Relaxed structures: Cr3Fe

Films of Cr3Fe with (0001) faces were cut to different thicknesses. Each has the bulk's composition, and bare surfaces. Indices refer to the conventional cell of the ordered crystal (R-3m). On the cubic axes of the simpler crystal in which Cr and Fe aren't told apart, (0001) is of the type {111}. The in-plane lattice was held at the bulk's, and all atoms relaxed.

Cr3Fe (R-3m), spin-polarized, relaxed in r2SCAN:
{"group": "R-3m", "cell": {"a": 8.089, "c": 2.407}, "sites": [["Cr", "9d", 0, 0.5, 0.5], ["Fe", "3b", 0, 0, 0.5]]}

The (0001) surface of Cr3Fe (R-3m), 4.0 Å film, spin-polarized, relaxed in PBEsol:
20
Lattice="7.9669 0 0 -3.9835 6.8995 0 0 0 16.1989" pbc="T T F"
Fe 3.983 2.3 6.582
Cr 0 2.228 6.745
Cr -2.054 5.786 6.745
Cr 2.054 5.786 6.745
Fe 0 0 7.366
Cr 3.983 0.023 7.39
Cr 2.011 3.438 7.39
Cr 5.955 3.438 7.39
Cr 1.992 1.15 8.099
Cr 5.975 1.15 8.099
Fe 0 4.6 8.099
Cr 3.983 4.6 8.099
Cr 0 2.277 8.809
Fe 3.983 2.3 8.833
Cr -2.011 5.761 8.809
Cr 2.011 5.761 8.809
Cr 3.983 0.072 9.454
Cr 2.054 3.414 9.454
Cr 5.913 3.414 9.454
Fe 0 0 9.617

The (0001) surface of Cr3Fe (R-3m), 4.0 Å film, spin-polarized, relaxed in r2SCAN (doubtful):
20
Lattice="8.0895 0 0 -4.0447 7.0057 0 0 0 16.1989" pbc="T T F"
Cr 0 2.674 6.278
Cr -1.729 5.669 6.278
Cr 1.729 5.669 6.278
Fe 4.045 2.335 6.535
Fe 0 0 7.211
Cr 4.045 0.08 7.387
Cr 2.092 3.463 7.387
Cr 5.998 3.463 7.387
Cr 2.022 1.168 8.099
Cr 6.067 1.168 8.099
Fe 0 4.67 8.099
Cr 4.045 4.67 8.099
Cr 0 2.255 8.812
Cr -2.092 5.878 8.812
Cr 2.092 5.878 8.812
Fe 4.045 2.335 8.987
Fe 0 0 9.664
Cr -1.729 3.672 9.921
Cr 1.729 3.672 9.921
Cr 0 6.667 9.921

The (0001) surface of Cr3Fe (R-3m), 4.8 Å film, spin-polarized, relaxed in PBEsol:
24
Lattice="7.9669 0 0 -3.9835 6.8995 0 0 0 16.9987" pbc="T T F"
Fe 3.983 2.3 6.72
Cr 0 2.188 6.786
Cr -2.088 5.805 6.786
Cr 2.088 5.805 6.786
Fe 0 0 7.339
Cr 3.983 0.017 7.438
Cr 2.007 3.441 7.438
Cr 5.96 3.441 7.438
Fe 0 4.6 7.815
Cr 1.994 1.151 8.015
Cr 5.973 1.151 8.015
Cr 3.983 4.597 8.015
Cr 0 2.303 8.983
Cr -1.989 5.748 8.983
Cr 1.989 5.748 8.983
Fe 3.983 2.3 9.184
Cr -1.977 3.458 9.561
Cr 1.977 3.458 9.561
Cr 0 6.882 9.561
Fe 0 0 9.66
Cr 1.895 1.094 10.213
Cr 6.072 1.094 10.213
Cr 3.983 4.711 10.213
Fe 0 4.6 10.279

The (0001) surface of Cr3Fe (R-3m), 4.8 Å film, spin-polarized, relaxed in r2SCAN (doubtful):
24
Lattice="8.0895 0 0 -4.0447 7.0057 0 0 0 16.9987" pbc="T T F"
Cr 0 2.419 6.373
Cr -1.949 5.796 6.373
Cr 1.949 5.796 6.373
Fe 4.045 2.335 6.653
Fe 0 0 7.375
Cr -1.976 3.53 7.506
Cr 1.976 3.53 7.506
Cr 0 6.952 7.506
Cr 2.006 1.158 7.829
Cr 6.084 1.158 7.829
Cr 4.045 4.689 7.829
Fe 0 4.67 7.944
Fe 4.045 2.335 9.055
Cr 0 2.316 9.169
Cr -2.039 5.848 9.169
Cr 2.039 5.848 9.169
Cr 4.045 0.054 9.493
Cr 2.069 3.476 9.493
Cr 6.021 3.476 9.493
Fe 0 0 9.623
Fe 0 4.67 10.345
Cr 2.095 1.21 10.626
Cr 5.994 1.21 10.626
Cr 4.045 4.586 10.626

The (0001) surface of Cr3Fe (R-3m), 5.6 Å film, spin-polarized, relaxed in PBEsol (doubtful):
28
Lattice="7.9669 0 0 -3.9835 6.8995 0 0 0 17.7984" pbc="T T F"
Cr 0 2.171 6.611
Fe 3.983 2.3 6.585
Cr -2.103 5.814 6.611
Cr 2.103 5.814 6.611
Cr 3.983 0.026 7.377
Cr 2.014 3.437 7.377
Cr 5.953 3.437 7.377
Fe 0 0 7.637
Fe 0 4.6 7.786
Cr 2 1.155 8.08
Cr 5.967 1.155 8.08
Cr 3.983 4.59 8.08
Cr 0 2.3 8.899
Fe 3.983 2.3 8.899
Cr -1.992 5.75 8.899
Cr 1.992 5.75 8.899
Cr 3.983 0.009 9.718
Cr 2 3.445 9.718
Cr 5.967 3.445 9.718
Fe 0 0 10.012
Fe 0 4.6 10.162
Cr 2.014 1.163 10.422
Cr 5.953 1.163 10.422
Cr 3.983 4.574 10.422
Fe 3.983 2.3 11.213
Cr 0 2.429 11.187
Cr -1.88 5.685 11.187
Cr 1.88 5.685 11.187

The (0001) surface of Cr3Fe (R-3m), 6.4 Å film, spin-polarized, relaxed in PBEsol:
32
Lattice="7.9669 0 0 -3.9835 6.8995 0 0 0 18.5982" pbc="T T F"
Fe 3.983 2.3 6.561
Cr 0 2.32 6.727
Cr -1.975 5.74 6.727
Cr 1.975 5.74 6.727
Fe 0 0 7.428
Cr 3.983 0.062 7.356
Cr 2.046 3.419 7.356
Cr 5.921 3.419 7.356
Fe 0 4.6 7.879
Cr 1.998 1.153 8.014
Cr 5.969 1.153 8.014
Cr 3.983 4.593 8.014
Cr 0 2.31 8.899
Fe 3.983 2.3 8.869
Cr -1.983 5.745 8.899
Cr 1.983 5.745 8.899
Fe 0 0 9.729
Cr -1.983 3.455 9.699
Cr 1.983 3.455 9.699
Cr 0 6.889 9.699
Cr 1.986 1.146 10.585
Cr 5.981 1.146 10.585
Cr 3.983 4.607 10.585
Fe 0 4.6 10.719
Cr 0 2.237 11.242
Fe 3.983 2.3 11.17
Cr -2.046 5.781 11.242
Cr 2.046 5.781 11.242
Cr -1.975 3.46 11.871
Cr 1.975 3.46 11.871
Cr 0 6.88 11.871
Fe 0 0 12.038

The (0001) surface of Cr3Fe (R-3m), 6.4 Å film, spin-polarized, relaxed in r2SCAN (doubtful):
32
Lattice="8.0895 0 0 -4.0447 7.0057 0 0 0 18.5982" pbc="T T F"
Cr 0 2.771 6.184
Cr -1.645 5.62 6.184
Cr 1.645 5.62 6.184
Fe 4.045 2.335 6.285
Fe 0 0 6.971
Cr 4.045 0.117 7.245
Cr 2.124 3.444 7.245
Cr 5.965 3.444 7.245
Cr 1.998 1.154 7.915
Cr 6.092 1.154 7.915
Cr 4.045 4.699 7.915
Fe 0 4.67 8.143
Cr 0 2.219 8.672
Cr -2.123 5.896 8.672
Cr 2.123 5.896 8.672
Fe 4.045 2.335 8.951
Fe 0 0 9.647
Cr 4.045 0.116 9.926
Cr 2.123 3.445 9.926
Cr 5.966 3.445 9.926
Fe 0 4.67 10.455
Cr 2.047 1.182 10.683
Cr 6.043 1.182 10.683
Cr 4.045 4.642 10.683
Cr 0 2.218 11.353
Cr -2.124 5.897 11.353
Cr 2.124 5.897 11.353
Fe 4.045 2.335 11.627
Fe 0 0 12.313
Cr -1.645 3.721 12.414
Cr 1.645 3.721 12.414
Cr 0 6.57 12.414
